Relaxed structures: LaPtAs

In LaPtAs, a fraction x of the As atoms was replaced by Sb. Every composition used one cell of 12 atoms with 4 of these sites, and the atoms and the lattice relaxed.

LaPtAs (Cmcm), relaxed in r2SCAN (our DFT code):
{"group": "Cmcm", "cell": {"a": 4.374, "b": 7.566, "c": 8.185}, "sites": [["As", "4c", 0, 0.3335, 0.25], ["La", "4a", 0, 0, 0], ["Pt", "4c", 0, 0.3329, 0.75]]}

LaPtAs (Cmcm), relaxed in PBEsol (our DFT code):
{"group": "Cmcm", "cell": {"a": 4.341, "b": 7.506, "c": 8.05}, "sites": [["As", "4c", 0, 0.3335, 0.25], ["La", "4a", 0, 0, 0], ["Pt", "4c", 0, 0.3329, 0.75]]}

LaPtAs (Cmcm), relaxed in MS0 (VASP):
{"group": "Cmcm", "cell": {"a": 4.32, "b": 7.464, "c": 8.267}, "sites": [["As", "4c", 0, 0.3334, 0.25], ["La", "4a", 0, 0, 0], ["Pt", "4c", 0, 0.3328, 0.75]]}

LaPtAs (Cmcm), relaxed in r2SCAN+SOC (our DFT code):
{"group": "Cmcm", "cell": {"a": 4.364, "b": 7.545, "c": 8.209}, "sites": [["As", "4c", 0, 0.3336, 0.25], ["La", "4a", 0, 0, 0], ["Pt", "4c", 0, 0.3327, 0.75]]}

LaPtAs (Cmcm), relaxed in HSE06 (our DFT code):
{"group": "Cmcm", "cell": {"a": 4.364, "b": 7.56, "c": 8.125}, "sites": [["As", "4c", 0, 0.3335, 0.25], ["La", "4a", 0, 0, 0], ["Pt", "4c", 0, 0.3333, 0.75]]}

LaPtAs (Cmcm), relaxed in vdW-DF-cx (SIESTA):
{"group": "Cmcm", "cell": {"a": 4.385, "b": 7.592, "c": 8.001}, "sites": [["As", "4c", 0, 0.3333, 0.25], ["La", "4a", 0, 0, 0], ["Pt", "4c", 0, 0.3333, 0.75]]}

La4Pt4SbAs3 (Imm2), relaxed in PBEsol (our DFT code):
{"group": "Imm2", "cell": {"a": 4.387, "b": 16.171, "c": 7.632}, "sites": [["As", "2a", 0, 0, 0.6706], ["As", "4d", 0, 0.2475, 0.3327], ["La", "4d", 0, 0.1294, 0.9908], ["La", "4d", 0, 0.3737, 0.0076], ["Pt", "2a", 0, 0, 0.3493], ["Pt", "2b", 0, 0.5, 0.322], ["Pt", "4d", 0, 0.2523, 0.6655], ["Sb", "2b", 0, 0.5, 0.665]]}

La4Pt4SbAs3 (Imm2), relaxed in HSE06 (our DFT code):
{"group": "Imm2", "cell": {"a": 4.411, "b": 16.361, "c": 7.678}, "sites": [["As", "2a", 0, 0, 0.6703], ["As", "4d", 0, 0.2484, 0.3327], ["La", "4d", 0, 0.1293, 0.9913], ["La", "4d", 0, 0.374, 0.0072], ["Pt", "2a", 0, 0, 0.349], ["Pt", "2b", 0, 0.5, 0.3225], ["Pt", "4d", 0, 0.2518, 0.6654], ["Sb", "2b", 0, 0.5, 0.665]]}

La2Pt2SbAs (C2/m), relaxed in PBEsol (our DFT code):
{"group": "C2/m", "cell": {"a": 17.977, "b": 4.428, "c": 7.748, "beta": 115.41}, "sites": [["As", "4i", 0.126, 0.5, 0.9546], ["La", "2a", 0, 0, 0], ["La", "2d", 0, 0.5, 0.5], ["La", "4i", 0.2465, 0, 0.2273], ["Pt", "4i", 0.1192, 0, 0.7948], ["Pt", "4i", 0.1241, 0.5, 0.2733], ["Sb", "4i", 0.1314, 0, 0.4653]]}

La2Pt2SbAs (C2/m), relaxed in MS0 (VASP):
{"group": "C2/m", "cell": {"a": 18.409, "b": 4.406, "c": 7.686, "beta": 114.56}, "sites": [["As", "4i", 0.1274, 0.5, 0.9563], ["La", "2a", 0, 0, 0], ["La", "2d", 0, 0.5, 0.5], ["La", "4i", 0.246, 0, 0.2285], ["Pt", "4i", 0.1191, 0, 0.7952], ["Pt", "4i", 0.1225, 0.5, 0.2734], ["Sb", "4i", 0.1309, 0, 0.4651]]}

La2Pt2SbAs (C2/m), relaxed in r2SCAN+SOC (our DFT code):
{"group": "C2/m", "cell": {"a": 18.355, "b": 4.448, "c": 7.782, "beta": 114.93}, "sites": [["As", "4i", 0.1261, 0.5, 0.9544], ["La", "2a", 0, 0, 0], ["La", "2d", 0, 0.5, 0.5], ["La", "4i", 0.246, 0, 0.2285], ["Pt", "4i", 0.1208, 0, 0.7965], ["Pt", "4i", 0.1231, 0.5, 0.2722], ["Sb", "4i", 0.1301, 0, 0.4641]]}

La2Pt2SbAs (C2/m), relaxed in HSE06 (our DFT code):
{"group": "C2/m", "cell": {"a": 18.193, "b": 4.454, "c": 7.79, "beta": 115.23}, "sites": [["As", "4i", 0.1249, 0, 0.4539], ["La", "2a", 0, 0, 0], ["La", "2d", 0, 0.5, 0.5], ["La", "4i", 0.2464, 0.5, 0.7289], ["Pt", "4i", 0.1215, 0.5, 0.2971], ["Pt", "4i", 0.1252, 0, 0.7748], ["Sb", "4i", 0.1289, 0.5, 0.9628]]}

La2Pt2SbAs (C2/m), relaxed in vdW-DF-cx (SIESTA):
{"group": "C2/m", "cell": {"a": 17.925, "b": 4.471, "c": 7.823, "beta": 115.74}, "sites": [["As", "4i", 0.1269, 0, 0.4558], ["La", "2a", 0, 0, 0], ["La", "2d", 0, 0.5, 0.5], ["La", "4i", 0.2466, 0.5, 0.7269], ["Pt", "4i", 0.1184, 0.5, 0.2935], ["Pt", "4i", 0.1233, 0, 0.7734], ["Sb", "4i", 0.1326, 0.5, 0.9667]]}

La4Pt4Sb3As (Imm2), relaxed in PBEsol (our DFT code):
{"group": "Imm2", "cell": {"a": 4.496, "b": 16.291, "c": 7.838}, "sites": [["As", "2b", 0, 0.5, 0.3299], ["La", "4d", 0, 0.1208, 0.99], ["La", "4d", 0, 0.3757, 0.0115], ["Pt", "2a", 0, 0, 0.6762], ["Pt", "2b", 0, 0.5, 0.6501], ["Pt", "4d", 0, 0.2473, 0.3358], ["Sb", "2a", 0, 0, 0.3334], ["Sb", "4d", 0, 0.2551, 0.6679]]}

La4Pt4Sb3As (Imm2), relaxed in HSE06 (our DFT code):
{"group": "Imm2", "cell": {"a": 4.516, "b": 16.568, "c": 7.872}, "sites": [["As", "2b", 0, 0.5, 0.6701], ["La", "4d", 0, 0.1208, 0.0089], ["La", "4d", 0, 0.3755, 0.99], ["Pt", "2a", 0, 0, 0.3236], ["Pt", "2b", 0, 0.5, 0.3495], ["Pt", "4d", 0, 0.2482, 0.6643], ["Sb", "2a", 0, 0, 0.6661], ["Sb", "4d", 0, 0.2535, 0.3322]]}

LaPtSb (Cmcm), relaxed in r2SCAN (our DFT code):
{"group": "Cmcm", "cell": {"a": 4.586, "b": 7.945, "c": 8.412}, "sites": [["La", "4a", 0, 0, 0], ["Pt", "4c", 0, 0.3334, 0.75], ["Sb", "4c", 0, 0.3333, 0.25]]}

LaPtSb (Cmcm), relaxed in PBEsol (our DFT code):
{"group": "Cmcm", "cell": {"a": 4.559, "b": 7.899, "c": 8.198}, "sites": [["La", "4a", 0, 0, 0], ["Pt", "4c", 0, 0.3335, 0.75], ["Sb", "4c", 0, 0.3332, 0.25]]}

LaPtSb (Cmcm), relaxed in r2SCAN+SOC (our DFT code):
{"group": "Cmcm", "cell": {"a": 4.578, "b": 7.925, "c": 8.43}, "sites": [["La", "4a", 0, 0, 0], ["Pt", "4c", 0, 0.3331, 0.75], ["Sb", "4c", 0, 0.3335, 0.25]]}

LaPtSb (Cmcm), relaxed in HSE06 (our DFT code):
{"group": "Cmcm", "cell": {"a": 4.577, "b": 7.939, "c": 8.341}, "sites": [["La", "4a", 0, 0, 0], ["Pt", "4c", 0, 0.3338, 0.75], ["Sb", "4c", 0, 0.3331, 0.25]]}
